Relaxed structures: RbLuOS

Films of RbLuOS with (11-20) faces were cut to different thicknesses. Each has the bulk's composition, and bare surfaces. Indices refer to the conventional cell of the ordered crystal (R3m). The in-plane lattice was held at the bulk's, and all atoms relaxed.

The (11-20) surface of RbLuOS (R3m), 3.7 Å film, relaxed in PBE:
8
Lattice="7.5036 0 0 -1.8081 6.1183 0 0 0 14.8417" pbc="T T F"
Rb -1.157 4.005 5.97
S 2.003 0.914 6.076
O 3.722 4.549 6.754
Lu 2.166 5.828 7.293
Lu 3.07 2.769 7.549
O 4.626 1.49 8.088
S 1.099 3.973 8.766
Rb -0.253 0.946 8.872

The (11-20) surface of RbLuOS (R3m), 5.5 Å film, relaxed in PBE:
12
Lattice="7.5036 0 0 -1.8081 6.1183 0 0 0 16.6834" pbc="T T F"
Rb 6.182 4.167 5.368
S 2.075 0.951 5.648
Lu 2.171 5.846 6.749
O 3.765 4.454 6.811
Rb 0.053 0.567 8.342
O 4.411 1.081 8.342
Lu 3.318 3.085 8.342
S 0.85 4.201 8.342
O 3.765 4.454 9.872
Lu 2.171 5.846 9.935
S 2.075 0.951 11.035
Rb 6.182 4.167 11.316

The (11-20) surface of RbLuOS (R3m), 7.4 Å film, relaxed in PBE:
16
Lattice="7.5036 0 0 -1.8081 6.1183 0 0 0 18.5251" pbc="T T F"
Rb 5.635 3.707 5.097
S 3.138 1.655 5.522
O 3.878 4.727 6.964
Lu 2.153 5.908 6.989
S 0.592 3.92 7.615
Rb 0.135 0.469 7.895
Lu 3.148 3.023 7.959
O 4.102 1.064 8.639
O 3.198 4.123 9.886
Rb -0.769 3.528 10.63
Lu 2.244 6.082 10.566
S 1.496 0.861 10.91
Lu 3.057 2.849 11.536
O 4.782 1.668 11.561
S 2.234 4.714 13.003
Rb 6.539 0.648 13.428
